Computed properties of Cd4SbB3O10 (Cm)

The starting structure is that of Cd4BiB3O10 (Cm), with Bi replaced by Sb.

Structure relaxed by PBE in the program GPAW. Also run on that structure: the hybrid HSE06@PBE (GPAW). Relaxed separately: the machine-learned potential MACE-MPA-0.

Computing times, on virtual CPUs of a shared server
Method | k-points | One run
PBE (GPAW) | 3×3×6 | 4.2 min on 8 CPUs
SCAN (VASP) | 3×3×6 | not given
HSE06@PBE (GPAW) | 2×2×3 | 4.9 min on 4 CPUs
MACE-MPA-0 | n/a | under 1 s on 1 CPU
One run is the wall time to compute the 18-atom cell from scratch, at fixed geometry with those k-points, plus any analysis of its bands, orbitals and charges, which differs between methods.

The HSE06@PBE k-mesh misses a band edge, which was reached by a step of 0.14 eV along the PBE bands. In PBE, the valence edge lies off the points of symmetry and was only roughly located, which at times puts the hole mass 10% or more off.

The crystal is monoclinic (Cm). Its primitive cell in extended XYZ format, in Å:
18
Lattice="-0.7168 3.9524 -8.1122 -0.7168 3.9524 8.1122 3.5736 -0.0043 0" pbc="T T T"
B 0.585 4.87 3.251
B 0.585 4.87 -3.251
B 2.684 1.386 0
O 0.548 3.792 -2.356
O 0.548 3.792 2.356
O 0.032 4.77 4.515
O 0.032 4.77 -4.515
O 1.167 6.078 -2.894
O 1.167 6.078 2.894
O 2.583 0.731 -1.21
O 2.583 0.731 1.21
O 2.83 2.776 0
O -0.653 5.858 0
Cd 0.072 3.265 6.259
Cd 0.072 3.265 -6.259
Cd 2.523 2.293 -2.892
Cd 2.523 2.293 2.892
Sb 0.644 4.34 0

Property | Method and value
Band gap (eV) | PBE gives 1.76, HSE06@PBE gives 2.80
Formation energy (eV/atom) | PBE gives −1.646, MACE-MPA-0 gives −1.826
Volume per atom (Å³) | PBE gives 12.73, MACE-MPA-0 gives 12.80
Bulk modulus (GPa) | MACE-MPA-0 gives 78
Harmonic-mean electron mass (m_e) | PBE gives 0.894
Harmonic-mean hole mass (m_e) | PBE gives 2.48

In PBE the gap is indirect; the valence edge is mainly O p and Sb s.

At 0 K, MACE-MPA-0 finds no imaginary vibration in a supercell of 72 atoms.